Ag2PbSnO4 (P-3m1)

The starting structure is that of ScAgO2 (P6_3/mmc), with Sc replaced by equal parts of Pb and Sn in one ordered arrangement.

We optimised the atoms and lattice with plane-wave PBE in VASP, keeping the symmetry. For comparison we relaxed it with the machine-learned potential MACE-MPA-0.

Computing times, on virtual CPUs of a shared server
Method | k-points | One run
PBE (VASP) | 12×12×3 | 3.4 min on 1 CPU
r2SCAN (VASP) | 12×12×3 | 11 min on 1 CPU
MACE-MPA-0 | n/a | under 1 s on 1 CPU
One run is the wall time to compute the 8-atom cell from scratch, at fixed geometry with those k-points, plus any analysis of its bands, orbitals and charges, which differs between methods.

A machine-learned potential finds that this structure, once disturbed, distorts and gains at least 24 meV per atom. The density of states is a broadened average over interpolated bands, and can be 20% or more from the value at the Fermi level itself. The k-mesh alone can make changes of about 3% in the density of states, so its trend here is hardly resolved.

The crystal is trigonal (P-3m1). Its primitive cell in fractional coordinates:
a, b, c = 3.536, 3.536, 12.888 Å; α, β, γ = 90°, 90°, 120°
O 0.3333 0.6667 0.4034
O 0.6667 0.3333 0.9222
O 0.3333 0.6667 0.0778
O 0.6667 0.3333 0.5966
Ag 0.6667 0.3333 0.7563
Ag 0.3333 0.6667 0.2437
Sn 0 0 0
Pb 0 0 0.5

At 0 K, MACE-MPA-0 finds it unstable, with imaginary vibration in a supercell of 32 atoms (down to 223i cm⁻¹).

Property | Method and value
Formation energy (eV/atom) | PBE gives −0.737, MACE-MPA-0 gives −0.880
Volume per atom (Å³) | PBE gives 17.44, MACE-MPA-0 gives 17.14
Bulk modulus (GPa) | MACE-MPA-0 gives 87
Density of states at E_F (states/eV per atom) | PBE gives 0.37

It has no band gap in PBE, and the states at the Fermi level are mainly O p and Pb s.